Relaxed structures: Pb2Ge5Si5

Biaxial strain was applied to Pb2Ge5Si5 in the (0001) plane. Positive strain is tensile. The atoms and the rest of the lattice relaxed, so that the only stress is the imposed one.

Pb2Ge5Si5 (P3m1), -1.6% biaxial strain in the (0001) plane, relaxed in r2SCAN:
{"group": "P3m1", "cell": {"a": 4.022, "c": 20.29}, "sites": [["Ge", "1a", 0, 0, 0.3904], ["Ge", "1a", 0, 0, 0.8608], ["Ge", "1b", "1/3", "2/3", 0.7044], ["Ge", "1c", "2/3", "1/3", 0.4311], ["Ge", "1c", "2/3", "1/3", 0.9016], ["Pb", "1b", "1/3", "2/3", 0.0733], ["Pb", "1b", "1/3", "2/3", 0.2187], ["Si", "1a", 0, 0, 0.2729], ["Si", "1a", 0, 0, 0.7423], ["Si", "1b", "1/3", "2/3", 0.5854], ["Si", "1c", "2/3", "1/3", 0.0191], ["Si", "1c", "2/3", "1/3", 0.5501]]}

Pb2Ge5Si5 (P3m1), -1.6% biaxial strain in the (0001) plane, relaxed in PBEsol:
{"group": "P3m1", "cell": {"a": 4.01, "c": 20.342}, "sites": [["Ge", "1a", 0, 0, 0.3914], ["Ge", "1a", 0, 0, 0.8597], ["Ge", "1b", "1/3", "2/3", 0.7041], ["Ge", "1c", "2/3", "1/3", 0.4322], ["Ge", "1c", "2/3", "1/3", 0.9006], ["Pb", "1b", "1/3", "2/3", 0.0735], ["Pb", "1b", "1/3", "2/3", 0.2186], ["Si", "1a", 0, 0, 0.2743], ["Si", "1a", 0, 0, 0.7415], ["Si", "1b", "1/3", "2/3", 0.5854], ["Si", "1c", "2/3", "1/3", 0.0177], ["Si", "1c", "2/3", "1/3", 0.5508]]}

Pb2Ge5Si5 (P3m1), -0.8% biaxial strain in the (0001) plane, relaxed in r2SCAN:
{"group": "P3m1", "cell": {"a": 4.055, "c": 20.189}, "sites": [["Ge", "1a", 0, 0, 0.3903], ["Ge", "1a", 0, 0, 0.8613], ["Ge", "1b", "1/3", "2/3", 0.7048], ["Ge", "1c", "2/3", "1/3", 0.4306], ["Ge", "1c", "2/3", "1/3", 0.9016], ["Pb", "1b", "1/3", "2/3", 0.073], ["Pb", "1b", "1/3", "2/3", 0.2189], ["Si", "1a", 0, 0, 0.272], ["Si", "1a", 0, 0, 0.7422], ["Si", "1b", "1/3", "2/3", 0.5851], ["Si", "1c", "2/3", "1/3", 0.0199], ["Si", "1c", "2/3", "1/3", 0.5501]]}

Pb2Ge5Si5 (P3m1), -0.8% biaxial strain in the (0001) plane, relaxed in PBEsol:
{"group": "P3m1", "cell": {"a": 4.042, "c": 20.223}, "sites": [["Ge", "1a", 0, 0, 0.3913], ["Ge", "1a", 0, 0, 0.8603], ["Ge", "1b", "1/3", "2/3", 0.7045], ["Ge", "1c", "2/3", "1/3", 0.4316], ["Ge", "1c", "2/3", "1/3", 0.9007], ["Pb", "1b", "1/3", "2/3", 0.0732], ["Pb", "1b", "1/3", "2/3", 0.2188], ["Si", "1a", 0, 0, 0.2734], ["Si", "1a", 0, 0, 0.7414], ["Si", "1b", "1/3", "2/3", 0.5851], ["Si", "1c", "2/3", "1/3", 0.0186], ["Si", "1c", "2/3", "1/3", 0.551]]}

Pb2Ge5Si5 (P3m1), +0.8% biaxial strain in the (0001) plane, relaxed in r2SCAN:
{"group": "P3m1", "cell": {"a": 4.12, "c": 20.035}, "sites": [["Ge", "1a", 0, 0, 0.3903], ["Ge", "1a", 0, 0, 0.8622], ["Ge", "1b", "1/3", "2/3", 0.7054], ["Ge", "1c", "2/3", "1/3", 0.4297], ["Ge", "1c", "2/3", "1/3", 0.9016], ["Pb", "1b", "1/3", "2/3", 0.0723], ["Pb", "1b", "1/3", "2/3", 0.2196], ["Si", "1a", 0, 0, 0.2709], ["Si", "1a", 0, 0, 0.7422], ["Si", "1b", "1/3", "2/3", 0.5847], ["Si", "1c", "2/3", "1/3", 0.021], ["Si", "1c", "2/3", "1/3", 0.5502]]}

Pb2Ge5Si5 (P3m1), +0.8% biaxial strain in the (0001) plane, relaxed in PBEsol:
{"group": "P3m1", "cell": {"a": 4.107, "c": 20.034}, "sites": [["Ge", "1a", 0, 0, 0.3911], ["Ge", "1a", 0, 0, 0.8615], ["Ge", "1b", "1/3", "2/3", 0.7052], ["Ge", "1c", "2/3", "1/3", 0.4304], ["Ge", "1c", "2/3", "1/3", 0.9009], ["Pb", "1b", "1/3", "2/3", 0.0725], ["Pb", "1b", "1/3", "2/3", 0.2194], ["Si", "1a", 0, 0, 0.2718], ["Si", "1a", 0, 0, 0.7414], ["Si", "1b", "1/3", "2/3", 0.5846], ["Si", "1c", "2/3", "1/3", 0.0201], ["Si", "1c", "2/3", "1/3", 0.5509]]}

Pb2Ge5Si5 (P3m1), +1.6% biaxial strain in the (0001) plane, relaxed in r2SCAN:
{"group": "P3m1", "cell": {"a": 4.153, "c": 19.971}, "sites": [["Ge", "1a", 0, 0, 0.3903], ["Ge", "1a", 0, 0, 0.8626], ["Ge", "1b", "1/3", "2/3", 0.7056], ["Ge", "1c", "2/3", "1/3", 0.4294], ["Ge", "1c", "2/3", "1/3", 0.9016], ["Pb", "1b", "1/3", "2/3", 0.072], ["Pb", "1b", "1/3", "2/3", 0.2199], ["Si", "1a", 0, 0, 0.2704], ["Si", "1a", 0, 0, 0.7421], ["Si", "1b", "1/3", "2/3", 0.5845], ["Si", "1c", "2/3", "1/3", 0.0215], ["Si", "1c", "2/3", "1/3", 0.5502]]}

Pb2Ge5Si5 (P3m1), +1.6% biaxial strain in the (0001) plane, relaxed in PBEsol:
{"group": "P3m1", "cell": {"a": 4.14, "c": 19.954}, "sites": [["Ge", "1a", 0, 0, 0.391], ["Ge", "1a", 0, 0, 0.862], ["Ge", "1b", "1/3", "2/3", 0.7055], ["Ge", "1c", "2/3", "1/3", 0.4299], ["Ge", "1c", "2/3", "1/3", 0.901], ["Pb", "1b", "1/3", "2/3", 0.0722], ["Pb", "1b", "1/3", "2/3", 0.2197], ["Si", "1a", 0, 0, 0.2711], ["Si", "1a", 0, 0, 0.7415], ["Si", "1b", "1/3", "2/3", 0.5844], ["Si", "1c", "2/3", "1/3", 0.0208], ["Si", "1c", "2/3", "1/3", 0.5509]]}

Pb2Ge5Si5 (P3m1), +1.6% biaxial strain in the (0001) plane, other dimensions held, relaxed in r2SCAN:
{"group": "P3m1", "cell": {"a": 4.153, "c": 20.098}, "sites": [["Ge", "1a", 0, 0, 0.3902], ["Ge", "1a", 0, 0, 0.8623], ["Ge", "1b", "1/3", "2/3", 0.7054], ["Ge", "1c", "2/3", "1/3", 0.4296], ["Ge", "1c", "2/3", "1/3", 0.9016], ["Pb", "1b", "1/3", "2/3", 0.072], ["Pb", "1b", "1/3", "2/3", 0.2198], ["Si", "1a", 0, 0, 0.2707], ["Si", "1a", 0, 0, 0.7422], ["Si", "1b", "1/3", "2/3", 0.5847], ["Si", "1c", "2/3", "1/3", 0.0212], ["Si", "1c", "2/3", "1/3", 0.5501]]}

Pb2Ge5Si5 (P3m1), +1.6% biaxial strain in the (0001) plane, other dimensions held, relaxed in PBEsol:
{"group": "P3m1", "cell": {"a": 4.14, "c": 20.118}, "sites": [["Ge", "1a", 0, 0, 0.3909], ["Ge", "1a", 0, 0, 0.8618], ["Ge", "1b", "1/3", "2/3", 0.7052], ["Ge", "1c", "2/3", "1/3", 0.4302], ["Ge", "1c", "2/3", "1/3", 0.901], ["Pb", "1b", "1/3", "2/3", 0.0723], ["Pb", "1b", "1/3", "2/3", 0.2197], ["Si", "1a", 0, 0, 0.2715], ["Si", "1a", 0, 0, 0.7416], ["Si", "1b", "1/3", "2/3", 0.5847], ["Si", "1c", "2/3", "1/3", 0.0204], ["Si", "1c", "2/3", "1/3", 0.5507]]}
